Relaxed structures: Pb4SnSe2Te3

Films of Pb4SnSe2Te3 with (010) faces were cut to different thicknesses. Each has the bulk's composition, and bare surfaces. Indices refer to the conventional cell of the ordered crystal (Imm2). The in-plane lattice was held at the bulk's, and all atoms relaxed.

The (010) surface of Pb4SnSe2Te3 (Imm2), 6.3 Å film, relaxed in HSE06:
20
Lattice="4.4768 0 0 0 22.4639 0 0 0 16.1548" pbc="T T F"
Te 2.238 15.817 6.212
Te 2.238 11.121 6.339
Pb 0 13.375 6.542
Pb 0 18.077 6.471
Te 2.238 2.32 6.618
Sn 0 8.762 6.74
Se 2.238 20.312 6.75
Pb 0 22.373 6.827
Pb 0 4.593 6.944
Se 2.238 6.803 6.898
Pb 2.238 15.825 9.211
Pb 2.238 11.141 9.328
Se 0 18.034 9.257
Se 0 9.08 9.405
Sn 2.238 19.994 9.415
Te 0 13.552 9.537
Pb 2.238 2.143 9.613
Pb 2.238 6.845 9.684
Te 0 22.353 9.815
Te 0 4.585 9.943

The (010) surface of Pb4SnSe2Te3 (Imm2), 6.3 Å film, relaxed in PBEsol:
20
Lattice="4.4272 0 0 0 22.2058 0 0 0 16.1548" pbc="T T F"
Te 2.214 15.597 6.185
Te 2.214 10.96 6.343
Pb 0 17.891 6.515
Te 2.214 2.276 6.565
Pb 0 13.252 6.598
Se 2.214 20.049 6.697
Sn 0 8.7 6.772
Pb 0 22.141 6.822
Se 2.214 6.694 6.851
Pb 0 4.571 6.971
Pb 2.214 15.674 9.184
Pb 2.214 11.039 9.333
Se 0 17.797 9.304
Sn 2.214 19.803 9.382
Se 0 8.946 9.457
Pb 2.214 2.149 9.556
Pb 2.214 6.788 9.639
Te 0 13.379 9.589
Te 0 22.063 9.812
Te 0 4.494 9.97

The (010) surface of Pb4SnSe2Te3 (Imm2), 6.3 Å film, relaxed in r2SCAN:
20
Lattice="4.4877 0 0 0 22.5022 0 0 0 16.1548" pbc="T T F"
Te 2.244 15.851 6.205
Te 2.244 11.143 6.332
Pb 0 18.109 6.45
Pb 0 13.393 6.535
Te 2.244 2.329 6.616
Sn 0 8.764 6.722
Se 2.244 20.352 6.768
Pb 0 22.403 6.827
Pb 0 4.597 6.942
Se 2.244 6.821 6.912
Pb 2.244 15.848 9.213
Se 0 18.073 9.243
Pb 2.244 11.152 9.327
Se 0 9.101 9.387
Sn 2.244 20.015 9.433
Te 0 13.58 9.539
Pb 2.244 2.142 9.62
Pb 2.244 6.858 9.705
Te 0 22.394 9.823
Te 0 4.6 9.95

The (010) surface of Pb4SnSe2Te3 (Imm2), 9.5 Å film, relaxed in HSE06:
30
Lattice="4.4768 0 0 0 22.4639 0 0 0 19.3095" pbc="T T F"
Te 2.238 2.37 6.445
Te 2.238 11.191 6.444
Te 2.238 15.884 6.44
Pb 0 4.473 6.541
Pb 0 13.284 6.547
Pb 0 22.185 6.566
Se 2.238 6.937 6.66
Pb 0 17.967 6.693
Se 2.238 20.344 6.708
Sn 0 8.697 6.775
Pb 2.238 2.239 9.655
Te 0 4.597 9.655
Pb 2.238 6.835 9.655
Se 0 9.049 9.655
Pb 2.238 11.153 9.655
Te 0 13.56 9.655
Pb 2.238 15.856 9.655
Se 0 18.11 9.655
Sn 2.238 20.146 9.655
Te 0 22.446 9.655
Sn 0 8.697 12.535
Se 2.238 6.937 12.649
Pb 0 17.967 12.617
Se 2.238 20.344 12.601
Pb 0 22.185 12.743
Pb 0 4.473 12.768
Pb 0 13.284 12.762
Te 2.238 2.37 12.865
Te 2.238 11.191 12.866
Te 2.238 15.884 12.869

The (010) surface of Pb4SnSe2Te3 (Imm2), 9.5 Å film, relaxed in PBEsol:
30
Lattice="4.4272 0 0 0 22.2058 0 0 0 19.3095" pbc="T T F"
Te 2.214 2.26 6.485
Te 2.214 10.957 6.471
Te 2.214 15.62 6.465
Pb 0 4.573 6.575
Pb 0 13.255 6.578
Pb 0 22.073 6.569
Se 2.214 6.735 6.668
Pb 0 17.894 6.727
Se 2.214 20.028 6.739
Sn 0 8.701 6.798
Pb 2.214 2.185 9.655
Te 0 4.479 9.655
Pb 2.214 6.749 9.655
Se 0 8.901 9.655
Pb 2.214 11.024 9.655
Te 0 13.353 9.655
Pb 2.214 15.681 9.655
Se 0 17.827 9.655
Sn 2.214 19.9 9.655
Te 0 22.106 9.655
Sn 0 8.701 12.511
Se 2.214 6.735 12.641
Pb 0 17.894 12.582
Se 2.214 20.028 12.57
Pb 0 4.573 12.735
Pb 0 13.255 12.732
Pb 0 22.073 12.74
Te 2.214 2.26 12.825
Te 2.214 10.957 12.839
Te 2.214 15.62 12.844

The (010) surface of Pb4SnSe2Te3 (Imm2), 9.5 Å film, relaxed in r2SCAN:
30
Lattice="4.4877 0 0 0 22.5022 0 0 0 19.3095" pbc="T T F"
Te 2.244 2.374 6.437
Te 2.244 11.207 6.437
Te 2.244 15.914 6.433
Pb 0 4.484 6.533
Pb 0 13.307 6.54
Pb 0 22.223 6.557
Se 2.244 6.95 6.66
Pb 0 18.002 6.687
Se 2.244 20.378 6.711
Sn 0 8.71 6.772
Pb 2.244 2.238 9.655
Te 0 4.604 9.655
Pb 2.244 6.844 9.655
Se 0 9.062 9.655
Pb 2.244 11.168 9.655
Te 0 13.583 9.655
Pb 2.244 15.884 9.655
Se 0 18.144 9.655
Sn 2.244 20.178 9.655
Te 0 22.478 9.655
Sn 0 8.71 12.538
Se 2.244 6.95 12.649
Pb 0 18.002 12.622
Se 2.244 20.378 12.598
Pb 0 4.484 12.776
Pb 0 13.307 12.769
Pb 0 22.223 12.752
Te 2.244 2.374 12.872
Te 2.244 11.207 12.872
Te 2.244 15.914 12.876

The (010) surface of Pb4SnSe2Te3 (Imm2), 12.6 Å film, relaxed in HSE06:
40
Lattice="4.4768 0 0 0 22.4639 0 0 0 22.4643" pbc="T T F"
Te 2.238 15.839 6.107
Te 2.238 11.126 6.175
Pb 0 13.322 6.362
Pb 0 18.02 6.427
Te 2.238 2.332 6.516
Sn 0 8.733 6.644
Se 2.238 20.334 6.703
Pb 0 22.365 6.721
Pb 0 4.57 6.781
Se 2.238 6.815 6.8
Pb 2.238 11.123 9.246
Pb 2.238 15.812 9.186
Se 0 9.084 9.332
Se 0 18.038 9.266
Te 0 13.54 9.395
Sn 2.238 20.009 9.376
Pb 2.238 2.176 9.594
Pb 2.238 6.878 9.64
Te 0 22.38 9.741
Te 0 4.607 9.812
Te 2.238 11.148 12.724
Te 2.238 15.839 12.653
Pb 0 18.11 12.825
Pb 0 13.408 12.87
Te 2.238 2.308 13.069
Sn 0 8.777 13.088
Se 2.238 20.316 13.132
Se 2.238 6.806 13.198
Pb 0 22.355 13.218
Pb 0 4.58 13.279
Pb 2.238 11.133 15.744
Pb 2.238 15.802 15.683
Se 0 18.047 15.664
Se 0 9.102 15.761
Sn 2.238 19.965 15.82
Te 0 13.564 15.949
Pb 2.238 6.789 16.037
Pb 2.238 2.09 16.102
Te 0 22.358 16.289
Te 0 4.607 16.357

The (010) surface of Pb4SnSe2Te3 (Imm2), 12.6 Å film, relaxed in PBEsol:
40
Lattice="4.4272 0 0 0 22.2058 0 0 0 22.4643" pbc="T T F"
Te 2.214 15.607 6.216
Te 2.214 10.946 6.301
Te 2.214 2.264 6.493
Pb 0 13.24 6.511
Pb 0 17.868 6.633
Pb 0 22.138 6.716
Pb 0 4.598 6.797
Se 2.214 6.707 6.817
Sn 0 8.716 6.809
Se 2.214 20.029 6.769
Pb 2.214 15.663 9.306
Pb 2.214 11.019 9.386
Te 0 13.352 9.543
Se 0 17.791 9.482
Sn 2.214 19.834 9.501
Pb 2.214 2.179 9.562
Se 0 8.933 9.554
Pb 2.214 6.803 9.688
Te 0 22.082 9.745
Te 0 4.494 9.827
Te 2.214 15.597 12.638
Te 2.214 10.979 12.719
Pb 0 17.906 12.776
Te 2.214 2.249 12.921
Pb 0 13.282 12.902
Se 2.214 20.036 12.91
Se 2.214 6.688 12.982
Sn 0 8.731 12.963
Pb 0 22.122 13.078
Pb 0 4.56 13.158
Se 0 17.81 15.647
Se 0 8.926 15.695
Pb 2.214 11.035 15.749
Pb 2.214 15.701 15.667
Sn 2.214 19.819 15.655
Pb 2.214 6.765 15.832
Pb 2.214 2.137 15.953
Te 0 13.367 15.972
Te 0 4.504 16.248
Te 0 22.049 16.163

The (010) surface of Pb4SnSe2Te3 (Imm2), 12.6 Å film, relaxed in r2SCAN:
40
Lattice="4.4877 0 0 0 22.5022 0 0 0 22.4643" pbc="T T F"
Te 2.244 11.144 6.145
Te 2.244 15.878 6.08
Pb 0 13.336 6.329
Pb 0 18.053 6.405
Te 2.244 2.341 6.531
Sn 0 8.73 6.628
Se 2.244 20.376 6.729
Pb 0 22.397 6.736
Pb 0 4.575 6.792
Se 2.244 6.832 6.824
Pb 2.244 11.138 9.229
Pb 2.244 15.833 9.172
Se 0 9.111 9.317
Se 0 18.068 9.257
Te 0 13.567 9.374
Sn 2.244 20.026 9.4
Pb 2.244 2.176 9.623
Pb 2.244 6.901 9.677
Te 0 4.629 9.835
Te 0 22.416 9.767
Te 2.244 15.88 12.629
Te 2.244 11.165 12.698
Pb 0 13.427 12.841
Pb 0 18.152 12.787
Te 2.244 2.316 13.09
Sn 0 8.775 13.064
Se 2.244 20.362 13.148
Se 2.244 6.817 13.208
Pb 0 22.389 13.235
Pb 0 4.582 13.292
Se 0 18.083 15.64
Se 0 9.125 15.736
Pb 2.244 11.146 15.728
Pb 2.244 15.826 15.672
Sn 2.244 19.982 15.836
Te 0 13.592 15.933
Pb 2.244 2.085 16.135
Pb 2.244 6.801 16.059
Te 0 22.395 16.319
Te 0 4.627 16.385
